Computed properties of NaMgVO4 (Cmcm)

NaMgVO4 was built from LiMgVO4 (Cmcm) by replacing Li by Na.

Method
PBE: plane-wave DFT (VASP), gave the structure
PBE0: hybrid DFT (VASP), at the PBE geometry
CHGNet 0.3.0: machine-learned potential, relaxed for itself
rSCAN: meta-GGA DFT (VASP), at the PBE geometry

Computing times, on virtual CPUs of a shared server
Method | k-points | One run
PBE (VASP) | 5×5×4 | 4.1 min on 1 CPU
rSCAN (VASP) | 5×5×4 | 4.2 min on 2 CPUs
PBE0 (VASP) | 3×3×2 | 8 min on 4 CPUs
CHGNet 0.3.0 | n/a | under 1 s on 1 CPU
One run is the wall time to compute the 14-atom cell from scratch, at fixed geometry with those k-points, plus any analysis of its bands, orbitals and charges, which differs between methods.

In rSCAN, the conduction edge lies off the points of symmetry and was only roughly located, which at times puts the electron mass 10% or more off.

Structure
data_NaMgVO4
_symmetry_space_group_name_H-M 'Cmcm'
_symmetry_Int_Tables_number 63
_cell_length_a 5.679
_cell_length_b 8.878
_cell_length_c 6.828
_cell_angle_alpha 90
_cell_angle_beta 90
_cell_angle_gamma 90
loop_
_atom_site_label
_atom_site_fract_x
_atom_site_fract_y
_atom_site_fract_z
Na1 0 0.1823 0.75
O1 0 0.2737 0.0544
O2 0.2528 0.0411 0.25
Mg1 0 0.5 0
V1 0 0.1566 0.25

Na has 4 O at 2.23 to 2.45 Å; Mg has 6 O at 2.04 to 2.24 Å; V has 4 O at 1.69 to 1.76 Å.

Properties
Band gap (eV): PBE gives 3.51, PBE0 gives 5.81, rSCAN gives 3.81
Formation energy (eV/atom): PBE gives −2.467
Volume per atom (Å³): PBE gives 12.30, CHGNet 0.3.0 gives 12.45
Mean static permittivity: PBE gives 13.5
Bulk modulus (GPa): CHGNet 0.3.0 gives 83
Harmonic-mean electron mass (m_e): rSCAN gives 5.360
Harmonic-mean hole mass (m_e): rSCAN gives 2.57
Long-wavelength refractive index: PBE gives 1.84

In PBE the gap is indirect; the valence edge is mainly O p; the conduction edge is mainly V d.

Stability
At 0 K, PBE finds no imaginary vibration at the zone centre.